Relaxed structures: Hf2AgCu

Films of Hf2AgCu with (110) faces were cut to different thicknesses. Each has the bulk's composition, and bare surfaces. The in-plane lattice was held at the bulk's, and all atoms relaxed.

The (110) surface of Hf2AgCu (P4mm), 7.0 Å film, relaxed in r2SCAN:
12
Lattice="6.4651 0 0 0 4.7216 0 0 0 17.6869" pbc="T T F"
Ag 4.831 0 6.428
Cu 3.351 2.361 6.525
Hf 6.393 2.361 6.554
Hf 1.978 0 6.655
Cu 3.431 0 8.843
Hf 6.404 0 8.843
Hf 1.861 2.361 8.843
Ag 4.756 2.361 8.843
Hf 1.978 0 11.031
Hf 6.393 2.361 11.133
Cu 3.351 2.361 11.162
Ag 4.831 0 11.259

The (110) surface of Hf2AgCu (P4mm), 7.0 Å film, relaxed in PBEsol:
12
Lattice="6.425 0 0 0 4.6816 0 0 0 17.6869" pbc="T T F"
Ag 4.795 0 6.459
Cu 3.333 2.341 6.541
Hf 6.364 2.341 6.569
Hf 1.954 0 6.666
Cu 3.41 0 8.843
Hf 6.365 0 8.843
Hf 1.854 2.341 8.843
Ag 4.73 2.341 8.843
Hf 1.954 0 11.021
Cu 3.333 2.341 11.146
Hf 6.364 2.341 11.118
Ag 4.795 0 11.228

The (110) surface of Hf2AgCu (P4mm), 9.4 Å film, relaxed in r2SCAN:
16
Lattice="6.4651 0 0 0 4.7216 0 0 0 20.0304" pbc="T T F"
Ag 4.839 0 6.423
Cu 3.36 2.361 6.539
Hf 1.984 0 6.628
Hf 6.384 2.361 6.574
Cu 3.384 0 8.837
Hf 6.447 0 8.804
Hf 1.874 2.361 8.815
Ag 4.767 2.361 8.872
Hf 1.874 0 11.216
Ag 4.767 0 11.159
Cu 3.384 2.361 11.194
Hf 6.447 2.361 11.227
Hf 1.984 2.361 13.402
Cu 3.36 0 13.492
Hf 6.384 0 13.457
Ag 4.839 2.361 13.607

The (110) surface of Hf2AgCu (P4mm), 9.4 Å film, relaxed in PBEsol:
16
Lattice="6.425 0 0 0 4.6816 0 0 0 20.0304" pbc="T T F"
Ag 4.8 0 6.461
Hf 1.962 0 6.648
Cu 3.345 2.341 6.56
Hf 6.348 2.341 6.598
Cu 3.364 0 8.846
Hf 6.411 0 8.814
Hf 1.865 2.341 8.82
Ag 4.74 2.341 8.881
Ag 4.74 0 11.149
Hf 1.865 0 11.21
Cu 3.364 2.341 11.184
Hf 6.411 2.341 11.216
Hf 6.348 0 13.433
Hf 1.962 2.341 13.383
Cu 3.345 0 13.47
Ag 4.8 2.341 13.569

The (110) surface of Hf2AgCu (P4mm), 11.7 Å film, relaxed in r2SCAN:
20
Lattice="6.4651 0 0 0 4.7216 0 0 0 22.3738" pbc="T T F"
Ag 4.84 0 6.401
Cu 3.37 2.361 6.52
Hf 1.986 0 6.627
Hf 6.389 2.361 6.564
Cu 3.4 0 8.841
Hf 6.434 0 8.798
Hf 1.885 2.361 8.807
Ag 4.764 2.361 8.863
Hf 1.891 0 11.187
Ag 4.768 0 11.187
Cu 3.362 2.361 11.187
Hf 6.442 2.361 11.187
Cu 3.4 0 13.533
Ag 4.764 2.361 13.511
Hf 6.434 0 13.576
Hf 1.885 2.361 13.566
Hf 1.986 0 15.746
Hf 6.389 2.361 15.81
Cu 3.37 2.361 15.853
Ag 4.84 0 15.973

The (110) surface of Hf2AgCu (P4mm), 11.7 Å film, relaxed in PBEsol:
20
Lattice="6.425 0 0 0 4.6816 0 0 0 22.3738" pbc="T T F"
Ag 4.801 0 6.457
Cu 3.351 2.341 6.556
Hf 6.356 2.341 6.597
Hf 1.962 0 6.658
Hf 6.394 0 8.822
Hf 1.875 2.341 8.828
Cu 3.381 0 8.861
Ag 4.738 2.341 8.881
Hf 1.879 0 11.187
Ag 4.739 0 11.187
Cu 3.348 2.341 11.187
Hf 6.407 2.341 11.187
Cu 3.381 0 13.513
Hf 1.875 2.341 13.546
Ag 4.738 2.341 13.493
Hf 6.394 0 13.552
Hf 1.962 0 15.716
Cu 3.351 2.341 15.818
Hf 6.356 2.341 15.777
Ag 4.801 0 15.917

The (110) surface of Hf2AgCu (P4mm), 14.1 Å film, relaxed in r2SCAN:
24
Lattice="6.4651 0 0 0 4.7216 0 0 0 24.7173" pbc="T T F"
Ag 4.841 0 6.389
Cu 3.367 2.361 6.51
Hf 1.986 0 6.619
Hf 6.387 2.361 6.556
Cu 3.405 0 8.824
Hf 6.434 0 8.796
Hf 1.88 2.361 8.801
Ag 4.762 2.361 8.861
Hf 1.898 0 11.17
Ag 4.775 0 11.186
Cu 3.365 2.361 11.199
Hf 6.458 2.361 11.187
Cu 3.365 0 13.518
Hf 6.458 0 13.531
Hf 1.898 2.361 13.547
Ag 4.775 2.361 13.532
Hf 1.88 0 15.917
Ag 4.762 0 15.856
Cu 3.405 2.361 15.893
Hf 6.434 2.361 15.922
Hf 1.986 2.361 18.099
Cu 3.367 0 18.207
Hf 6.387 0 18.161
Ag 4.841 2.361 18.328

The (110) surface of Hf2AgCu (P4mm), 14.1 Å film, relaxed in PBEsol:
24
Lattice="6.425 0 0 0 4.6816 0 0 0 24.7173" pbc="T T F"
Ag 4.801 0 6.453
Cu 3.35 2.341 6.555
Hf 6.354 2.341 6.599
Hf 1.962 0 6.66
Hf 6.395 0 8.827
Hf 1.871 2.341 8.829
Cu 3.386 0 8.856
Ag 4.735 2.341 8.888
Hf 1.885 0 11.182
Ag 4.745 0 11.198
Cu 3.349 2.341 11.208
Hf 6.419 2.341 11.194
Cu 3.349 0 13.51
Hf 6.419 0 13.523
Hf 1.885 2.341 13.535
Ag 4.745 2.341 13.519
Ag 4.735 0 15.829
Hf 1.871 0 15.888
Cu 3.386 2.341 15.861
Hf 6.395 2.341 15.89
Hf 6.354 0 18.119
Hf 1.962 2.341 18.057
Cu 3.35 0 18.162
Ag 4.801 2.341 18.264
